Relaxed structures: Ag2ZnSnS4

In Ag2ZnSnS4, one Ag atom in 8 was replaced by Y, Gd or Er. All runs used one cell of 32 atoms, in which the atoms and the lattice relaxed.

Ag2ZnSnS4 (I-42m), relaxed in GAM (VASP):
{"group": "I-42m", "cell": {"a": 5.606, "c": 12.566}, "sites": [["Ag", "4d", 0, 0.5, 0.25], ["S", "8i", 0.2488, 0.2488, 0.1106], ["Sn", "2b", 0, 0, 0.5], ["Zn", "2a", 0, 0, 0]]}

Y substituting for Ag in Ag2ZnSnS4 (I-42m), 1 in 8, relaxed in PBEsol (our DFT code):
{"group": "I-4", "cell": {"a": 7.869, "c": 23.735}, "sites": [["Ag", "2a", 0, 0, 0], ["Ag", "2b", 0, 0, 0.5], ["Ag", "2c", 0, 0.5, 0.25], ["Ag", "4e", 0, 0, 0.2511], ["Ag", "4f", 0, 0.5, 0.0002], ["S", "8g", 0.0106, 0.7495, 0.5648], ["S", "8g", 0.0113, 0.242, 0.8185], ["S", "8g", 0.014, 0.7504, 0.0644], ["S", "8g", 0.0171, 0.2513, 0.3151], ["Sn", "8g", 0.2372, 0.7475, 0.3778], ["Y", "2d", 0, 0.5, 0.75], ["Zn", "8g", 0.2429, 0.2487, 0.3777]]}

Y substituting for Ag in Ag2ZnSnS4 (I-42m), 1 in 8, relaxed in GAM (VASP):
{"group": "I-4", "cell": {"a": 8.087, "c": 24.956}, "sites": [["Ag", "2a", 0, 0, 0], ["Ag", "2b", 0, 0, 0.5], ["Ag", "2c", 0, 0.5, 0.25], ["Ag", "4e", 0, 0, 0.2515], ["Ag", "4f", 0, 0.5, 0.001], ["S", "8g", 0.0053, 0.2508, 0.3187], ["S", "8g", 0.0069, 0.7488, 0.5689], ["S", "8g", 0.0073, 0.2516, 0.8173], ["S", "8g", 0.0094, 0.7522, 0.0695], ["Sn", "8g", 0.2432, 0.749, 0.3772], ["Y", "2d", 0, 0.5, 0.75], ["Zn", "8g", 0.238, 0.2484, 0.3769]]}

Y substituting for Ag in Ag2ZnSnS4 (I-42m), 1 in 8, relaxed in r2SCAN (our DFT code):
{"group": "I-4", "cell": {"a": 7.884, "c": 24.368}, "sites": [["Ag", "2a", 0, 0, 0], ["Ag", "2b", 0, 0, 0.5], ["Ag", "2c", 0, 0.5, 0.25], ["Ag", "4e", 0, 0, 0.2506], ["Ag", "4f", 0, 0.5, 0], ["S", "8g", 0.0077, 0.7497, 0.5666], ["S", "8g", 0.0118, 0.2448, 0.8188], ["S", "8g", 0.0123, 0.7504, 0.0663], ["S", "8g", 0.0153, 0.2505, 0.3166], ["Sn", "8g", 0.2388, 0.7471, 0.3771], ["Y", "2d", 0, 0.5, 0.75], ["Zn", "8g", 0.2422, 0.2481, 0.3777]]}

Y substituting for Ag in Ag2ZnSnS4 (I-42m), 1 in 8, relaxed in HSE06 (our DFT code):
{"group": "I-4", "cell": {"a": 7.927, "c": 24.399}, "sites": [["Ag", "2a", 0, 0, 0], ["Ag", "2b", 0, 0, 0.5], ["Ag", "2c", 0, 0.5, 0.25], ["Ag", "4e", 0, 0, 0.2507], ["Ag", "4f", 0, 0.5, 0.0002], ["S", "8g", 0.0061, 0.7497, 0.5669], ["S", "8g", 0.0095, 0.2464, 0.8188], ["S", "8g", 0.0103, 0.7506, 0.0669], ["S", "8g", 0.0125, 0.2502, 0.3169], ["Sn", "8g", 0.2392, 0.7476, 0.377], ["Y", "2d", 0, 0.5, 0.75], ["Zn", "8g", 0.2419, 0.2479, 0.3775]]}

Y substituting for Ag in Ag2ZnSnS4 (I-42m), 1 in 8, relaxed in LDA (CP2K):
{"group": "I-4", "cell": {"a": 7.786, "c": 23.566}, "sites": [["Ag", "2a", 0, 0, 0], ["Ag", "2b", 0, 0, 0.5], ["Ag", "2c", 0, 0.5, 0.25], ["Ag", "4e", 0, 0, 0.2512], ["Ag", "4f", 0, 0.5, 0.0001], ["S", "8g", 0.0099, 0.7496, 0.5648], ["S", "8g", 0.0119, 0.2418, 0.8184], ["S", "8g", 0.0134, 0.7503, 0.0644], ["S", "8g", 0.0168, 0.2515, 0.3152], ["Sn", "8g", 0.2377, 0.7476, 0.3776], ["Y", "2d", 0, 0.5, 0.75], ["Zn", "8g", 0.2432, 0.2486, 0.3778]]}

Gd substituting for Ag in Ag2ZnSnS4 (I-42m), 1 in 8, spin-polarized, relaxed in PBEsol (our DFT code):
{"group": "I-4", "cell": {"a": 7.852, "c": 23.852}, "sites": [["Ag", "2a", 0, 0, 0], ["Ag", "2b", 0, 0, 0.5], ["Ag", "2c", 0, 0.5, 0.25], ["Ag", "4e", 0, 0, 0.2508], ["Ag", "4f", 0, 0.5, 0.5009], ["Gd", "2d", 0, 0.5, 0.75], ["S", "8g", 0.0084, 0.7505, 0.5651], ["S", "8g", 0.0115, 0.7491, 0.064], ["S", "8g", 0.0123, 0.2391, 0.8196], ["S", "8g", 0.0192, 0.2509, 0.3152], ["Sn", "8g", 0.2368, 0.7469, 0.3769], ["Zn", "8g", 0.2431, 0.2495, 0.3785]]}

Gd substituting for Ag in Ag2ZnSnS4 (I-42m), 1 in 8, spin-polarized, relaxed in r2SCAN (our DFT code):
{"group": "I-4", "cell": {"a": 7.877, "c": 24.434}, "sites": [["Ag", "2a", 0, 0, 0], ["Ag", "2b", 0, 0, 0.5], ["Ag", "2c", 0, 0.5, 0.25], ["Ag", "4e", 0, 0, 0.2504], ["Ag", "4f", 0, 0.5, 0.5006], ["Gd", "2d", 0, 0.5, 0.75], ["S", "8g", 0.0061, 0.7504, 0.5667], ["S", "8g", 0.0109, 0.7494, 0.0659], ["S", "8g", 0.0124, 0.2425, 0.8197], ["S", "8g", 0.0173, 0.2503, 0.3166], ["Sn", "8g", 0.238, 0.7465, 0.3766], ["Zn", "8g", 0.2425, 0.2485, 0.3784]]}
